Relaxed structures: Li4GeCO6

Hydrostatic pressure was applied to Li4GeCO6. The atoms and the lattice relaxed at each pressure.

Li4GeCO6 (C2), at 4 GPa, relaxed in r2SCAN:
{"group": "C2", "cell": {"a": 9.331, "b": 5.266, "c": 5.475, "beta": 124.77}, "sites": [["C", "2b", 0, 0.9178, 0.5], ["Ge", "2a", 0, 0.0675, 0], ["Li", "4c", 0.1597, 0.4265, 0.4867], ["Li", "4c", 0.1645, 0.5815, 0.9816], ["O", "2a", 0, 0.395, 0], ["O", "2b", 0, 0.6774, 0.5], ["O", "4c", 0.1085, 0.0448, 0.47], ["O", "4c", 0.1857, 0.9183, 0.0846]]}

Li4GeCO6 (C2), at 4 GPa, relaxed in PBEsol:
{"group": "C2", "cell": {"a": 9.368, "b": 5.273, "c": 5.459, "beta": 125.0}, "sites": [["C", "2b", 0, 0.9171, 0.5], ["Ge", "2a", 0, 0.0673, 0], ["Li", "4c", 0.1582, 0.4277, 0.4841], ["Li", "4c", 0.1671, 0.5807, 0.9879], ["O", "2a", 0, 0.3963, 0], ["O", "2b", 0, 0.6764, 0.5], ["O", "4c", 0.1095, 0.0447, 0.4725], ["O", "4c", 0.1864, 0.9184, 0.0854]]}

Li4GeCO6 (C2), at 8 GPa, relaxed in r2SCAN (doubtful):
{"group": "C2", "cell": {"a": 9.265, "b": 5.22, "c": 5.364, "beta": 125.34}, "sites": [["C", "2b", 0, 0.9155, 0.5], ["Ge", "2a", 0, 0.0679, 0], ["Li", "4c", 0.1563, 0.4288, 0.4805], ["Li", "4c", 0.169, 0.5805, 0.9932], ["O", "2a", 0, 0.3978, 0], ["O", "2b", 0, 0.6742, 0.5], ["O", "4c", 0.1118, 0.0442, 0.4765], ["O", "4c", 0.1869, 0.9189, 0.0848]]}

Li4GeCO6 (C2), at 8 GPa, relaxed in PBEsol:
{"group": "C2", "cell": {"a": 9.236, "b": 5.224, "c": 5.35, "beta": 125.02}, "sites": [["C", "2b", 0, 0.0851, 0.5], ["Ge", "2a", 0, 0.9322, 0], ["Li", "4c", 0.1553, 0.5703, 0.8317], ["Li", "4c", 0.1711, 0.4202, 0.344], ["O", "2a", 0, 0.6007, 0], ["O", "2b", 0, 0.327, 0.5], ["O", "4c", 0.1128, 0.9559, 0.7467], ["O", "4c", 0.1875, 0.0811, 0.2898]]}

Li4GeCO6 (C2), at 12 GPa, relaxed in r2SCAN (doubtful):
{"group": "C2", "cell": {"a": 9.103, "b": 5.177, "c": 5.284, "beta": 124.88}, "sites": [["C", "2b", 0, 0.086, 0.5], ["Ge", "2a", 0, 0.9316, 0], ["Li", "4c", 0.1546, 0.5701, 0.8319], ["Li", "4c", 0.1714, 0.4199, 0.3432], ["O", "2a", 0, 0.5997, 0], ["O", "2b", 0, 0.3284, 0.5], ["O", "4c", 0.1141, 0.956, 0.7476], ["O", "4c", 0.1878, 0.081, 0.2913]]}

Li4GeCO6 (C2), at 12 GPa, relaxed in PBEsol:
{"group": "C2", "cell": {"a": 9.075, "b": 5.178, "c": 5.271, "beta": 124.57}, "sites": [["C", "2b", 0, 0.0866, 0.5], ["Ge", "2a", 0, 0.9316, 0], ["Li", "4c", 0.154, 0.5694, 0.8319], ["Li", "4c", 0.1728, 0.4204, 0.3426], ["O", "2a", 0, 0.5981, 0], ["O", "2b", 0, 0.3297, 0.5], ["O", "4c", 0.1151, 0.956, 0.7475], ["O", "4c", 0.1884, 0.0812, 0.2923]]}

Li4GeCO6 (C2), at 16 GPa, relaxed in r2SCAN:
{"group": "C2", "cell": {"a": 8.972, "b": 5.138, "c": 5.219, "beta": 124.55}, "sites": [["C", "2b", 0, 0.0871, 0.5], ["Ge", "2a", 0, 0.9311, 0], ["Li", "4c", 0.1537, 0.5696, 0.8321], ["Li", "4c", 0.1726, 0.4201, 0.342], ["O", "2a", 0, 0.5975, 0], ["O", "2b", 0, 0.3306, 0.5], ["O", "4c", 0.1159, 0.956, 0.7485], ["O", "4c", 0.1886, 0.0812, 0.2934]]}

Li4GeCO6 (C2), at 16 GPa, relaxed in PBEsol:
{"group": "C2", "cell": {"a": 8.945, "b": 5.136, "c": 5.206, "beta": 124.26}, "sites": [["C", "2b", 0, 0.0877, 0.5], ["Ge", "2a", 0, 0.9311, 0], ["Li", "4c", 0.1533, 0.569, 0.8322], ["Li", "4c", 0.1736, 0.4205, 0.3416], ["O", "2a", 0, 0.5957, 0], ["O", "2b", 0, 0.3321, 0.5], ["O", "4c", 0.1169, 0.9559, 0.7485], ["O", "4c", 0.1892, 0.0813, 0.2946]]}
